Relaxed structures: BaAl2S4

The outermost plane of S on both faces of a (100) film of BaAl2S4 was replaced by O, Se or Te. The film has 14 atoms in its cell. They relaxed, at the in-plane lattice that an earlier step gave it.

A (100) film of BaAl2S4, about 8 Å thick (on the ordered crystal's own axes), relaxed in PBEsol (our DFT code):
14
Lattice="7.6715 0 0 0 5.8778 0 0 0 19.2723" pbc="T T F"
S 1.302 1.519 6.489
S 6.369 4.359 6.489
Al 0 0 7.534
Al 0 2.939 7.656
Ba 3.836 2.939 7.893
S 6.441 1.427 8.831
S 1.231 4.451 8.831
S 2.605 1.512 10.442
S 5.067 4.366 10.442
Ba 0 0 11.379
Al 3.836 0 11.616
Al 3.836 2.939 11.738
S 5.138 1.42 12.783
S 2.533 4.458 12.783

A (100) film of BaAl2S4, about 8 Å thick (on the ordered crystal's own axes), relaxed in r2SCAN (VASP):
14
Lattice="7.6715 0 0 0 5.8778 0 0 0 19.2723" pbc="T T F"
S 1.289 1.511 6.421
S 6.383 4.367 6.421
Al 0 0 7.48
Al 0 2.939 7.582
Ba 3.836 2.939 7.86
S 6.466 1.432 8.775
S 1.206 4.446 8.775
S 2.63 1.507 10.497
S 5.042 4.371 10.497
Ba 0 0 11.413
Al 3.836 0 11.69
Al 3.836 2.939 11.793
S 5.124 1.428 12.851
S 2.547 4.45 12.851

A (100) film of BaAl2S4, about 8 Å thick (on the ordered crystal's own axes), with O for the outermost S, relaxed in PBEsol (our DFT code):
14
Lattice="7.6715 0 0 0 5.8778 0 0 0 19.2939" pbc="T T F"
O 0.774 1.504 6.895
O 6.898 4.374 6.895
Al 0 0 7.497
Al 0 2.939 7.619
Ba 3.836 2.939 8.076
S 6.322 1.407 8.809
S 1.35 4.471 8.809
S 2.486 1.532 10.485
S 5.186 4.346 10.485
Ba 0 0 11.218
Al 3.836 0 11.675
Al 3.836 2.939 11.797
O 4.609 1.435 12.399
O 3.062 4.443 12.399

A (100) film of BaAl2S4, about 8 Å thick (on the ordered crystal's own axes), with O for the outermost S, relaxed in r2SCAN (VASP):
14
Lattice="7.6715 0 0 0 5.8778 0 0 0 19.2939" pbc="T T F"
O 0.771 1.503 6.849
O 6.901 4.375 6.849
Al 0 0 7.452
Al 0 2.939 7.564
Ba 3.836 2.939 8.03
S 6.338 1.405 8.76
S 1.333 4.473 8.76
S 2.503 1.534 10.534
S 5.169 4.344 10.534
Ba 0 0 11.264
Al 3.836 0 11.73
Al 3.836 2.939 11.842
O 4.607 1.436 12.445
O 3.065 4.442 12.445

A (100) film of BaAl2S4, about 8 Å thick (on the ordered crystal's own axes), with Se for the outermost S, relaxed in PBEsol (our DFT code):
14
Lattice="7.6715 0 0 0 5.8778 0 0 0 19.2939" pbc="T T F"
Se 1.395 1.505 6.271
Se 6.277 4.373 6.271
Al 0 0 7.475
Al 0 2.939 7.565
Ba 3.836 2.939 7.949
S 6.482 1.438 8.791
S 1.189 4.44 8.791
S 2.646 1.501 10.503
S 5.025 4.377 10.503
Ba 0 0 11.345
Al 3.836 0 11.729
Al 3.836 2.939 11.819
Se 5.231 1.434 13.023
Se 2.441 4.444 13.023

A (100) film of BaAl2S4, about 8 Å thick (on the ordered crystal's own axes), with Se for the outermost S, relaxed in r2SCAN (VASP):
14
Lattice="7.6715 0 0 0 5.8778 0 0 0 19.2939" pbc="T T F"
Se 1.389 1.498 6.205
Se 6.282 4.38 6.205
Al 0 0 7.415
Al 0 2.939 7.489
Ba 3.836 2.939 7.919
S 6.509 1.442 8.73
S 1.163 4.436 8.73
S 2.673 1.497 10.564
S 4.999 4.38 10.564
Ba 0 0 11.375
Al 3.836 0 11.805
Al 3.836 2.939 11.879
Se 5.225 1.441 13.089
Se 2.447 4.436 13.089

A (100) film of BaAl2S4, about 8 Å thick (on the ordered crystal's own axes), with Te for the outermost S, relaxed in PBEsol (our DFT code):
14
Lattice="7.6715 0 0 0 5.8778 0 0 0 19.2939" pbc="T T F"
Te 1.586 1.481 5.882
Te 6.086 4.397 5.882
Al 0 0 7.296
Al 0 2.939 7.337
Ba 3.836 2.939 8.074
S 6.554 1.455 8.65
S 1.117 4.423 8.65
S 2.719 1.484 10.644
S 4.953 4.394 10.644
Ba 0 0 11.22
Al 3.836 0 11.957
Al 3.836 2.939 11.997
Te 5.421 1.458 13.412
Te 2.25 4.42 13.412

A (100) film of BaAl2S4, about 8 Å thick (on the ordered crystal's own axes), with Te for the outermost S, relaxed in r2SCAN (VASP):
14
Lattice="7.6715 0 0 0 5.8778 0 0 0 19.2939" pbc="T T F"
Te 1.595 1.475 5.809
Te 6.077 4.403 5.809
Al 0 0 7.226
Al 0 2.939 7.255
Ba 3.836 2.939 8.06
S 6.582 1.456 8.581
S 1.089 4.422 8.581
S 2.747 1.483 10.713
S 4.925 4.395 10.713
Ba 0 0 11.234
Al 3.836 0 12.038
Al 3.836 2.939 12.068
Te 5.431 1.464 13.485
Te 2.241 4.414 13.485
